Relaxed structures: Ti3AlC

Biaxial strain was applied to Ti3AlC in the (001) plane. Positive strain is tensile. Indices refer to the conventional cell of the ordered crystal (Pm-3m). The atoms and the rest of the lattice relaxed, so that the only stress is the imposed one.

Ti3AlC (Pm-3m), relaxed in r2SCAN+rVV10:
{"group": "Pm-3m", "cell": {"a": 4.16}, "sites": [["Al", "1a", 0, 0, 0], ["C", "1b", 0.5, 0.5, 0.5], ["Ti", "3c", 0, 0.5, 0.5]]}

Ti3AlC (Pm-3m), -0.75% biaxial strain in the (001) plane, relaxed in r2SCAN:
{"group": "P4/mmm", "cell": {"a": 4.136, "c": 4.181}, "sites": [["Al", "1a", 0, 0, 0], ["C", "1d", 0.5, 0.5, 0.5], ["Ti", "1c", 0.5, 0.5, 0], ["Ti", "2e", 0, 0.5, 0.5]]}

Ti3AlC (Pm-3m), -0.75% biaxial strain in the (001) plane, relaxed in PBEsol:
{"group": "P4/mmm", "cell": {"a": 4.109, "c": 4.153}, "sites": [["Al", "1a", 0, 0, 0], ["C", "1d", 0.5, 0.5, 0.5], ["Ti", "1c", 0.5, 0.5, 0], ["Ti", "2e", 0, 0.5, 0.5]]}

Ti3AlC (Pm-3m), -0.75% biaxial strain in the (001) plane, relaxed in r2SCAN+rVV10:
{"group": "P4/mmm", "cell": {"a": 4.128, "c": 4.173}, "sites": [["Al", "1a", 0, 0, 0], ["C", "1d", 0.5, 0.5, 0.5], ["Ti", "1c", 0.5, 0.5, 0], ["Ti", "2e", 0, 0.5, 0.5]]}

Ti3AlC (Pm-3m), -1.5% biaxial strain in the (001) plane, relaxed in r2SCAN:
{"group": "P4/mmm", "cell": {"a": 4.105, "c": 4.196}, "sites": [["Al", "1a", 0, 0, 0], ["C", "1d", 0.5, 0.5, 0.5], ["Ti", "1c", 0.5, 0.5, 0], ["Ti", "2e", 0, 0.5, 0.5]]}

Ti3AlC (Pm-3m), -1.5% biaxial strain in the (001) plane, relaxed in PBEsol:
{"group": "P4/mmm", "cell": {"a": 4.078, "c": 4.167}, "sites": [["Al", "1a", 0, 0, 0], ["C", "1d", 0.5, 0.5, 0.5], ["Ti", "1c", 0.5, 0.5, 0], ["Ti", "2e", 0, 0.5, 0.5]]}

Ti3AlC (Pm-3m), -1.5% biaxial strain in the (001) plane, relaxed in r2SCAN+rVV10:
{"group": "P4/mmm", "cell": {"a": 4.097, "c": 4.188}, "sites": [["Al", "1a", 0, 0, 0], ["C", "1d", 0.5, 0.5, 0.5], ["Ti", "1c", 0.5, 0.5, 0], ["Ti", "2e", 0, 0.5, 0.5]]}

Ti3AlC (Pm-3m), -2.25% biaxial strain in the (001) plane, relaxed in r2SCAN:
{"group": "P4/mmm", "cell": {"a": 4.073, "c": 4.211}, "sites": [["Al", "1a", 0, 0, 0], ["C", "1d", 0.5, 0.5, 0.5], ["Ti", "1c", 0.5, 0.5, 0], ["Ti", "2e", 0, 0.5, 0.5]]}

Ti3AlC (Pm-3m), -2.25% biaxial strain in the (001) plane, relaxed in PBEsol:
{"group": "P4/mmm", "cell": {"a": 4.047, "c": 4.181}, "sites": [["Al", "1a", 0, 0, 0], ["C", "1d", 0.5, 0.5, 0.5], ["Ti", "1c", 0.5, 0.5, 0], ["Ti", "2e", 0, 0.5, 0.5]]}

Ti3AlC (Pm-3m), -2.25% biaxial strain in the (001) plane, relaxed in r2SCAN+rVV10:
{"group": "P4/mmm", "cell": {"a": 4.066, "c": 4.203}, "sites": [["Al", "1a", 0, 0, 0], ["C", "1d", 0.5, 0.5, 0.5], ["Ti", "1c", 0.5, 0.5, 0], ["Ti", "2e", 0, 0.5, 0.5]]}

Ti3AlC (Pm-3m), -2.25% biaxial strain in the (001) plane, other dimensions held, relaxed in r2SCAN:
{"group": "P4/mmm", "cell": {"a": 4.073, "c": 4.167}, "sites": [["Al", "1a", 0, 0, 0], ["C", "1d", 0.5, 0.5, 0.5], ["Ti", "1c", 0.5, 0.5, 0], ["Ti", "2e", 0, 0.5, 0.5]]}

Ti3AlC (Pm-3m), -2.25% biaxial strain in the (001) plane, other dimensions held, relaxed in PBEsol:
{"group": "P4/mmm", "cell": {"a": 4.047, "c": 4.14}, "sites": [["Al", "1a", 0, 0, 0], ["C", "1d", 0.5, 0.5, 0.5], ["Ti", "1c", 0.5, 0.5, 0], ["Ti", "2e", 0, 0.5, 0.5]]}

Ti3AlC (Pm-3m), -2.25% biaxial strain in the (001) plane, other dimensions held, relaxed in r2SCAN+rVV10:
{"group": "P4/mmm", "cell": {"a": 4.066, "c": 4.16}, "sites": [["Al", "1a", 0, 0, 0], ["C", "1d", 0.5, 0.5, 0.5], ["Ti", "1c", 0.5, 0.5, 0], ["Ti", "2e", 0, 0.5, 0.5]]}
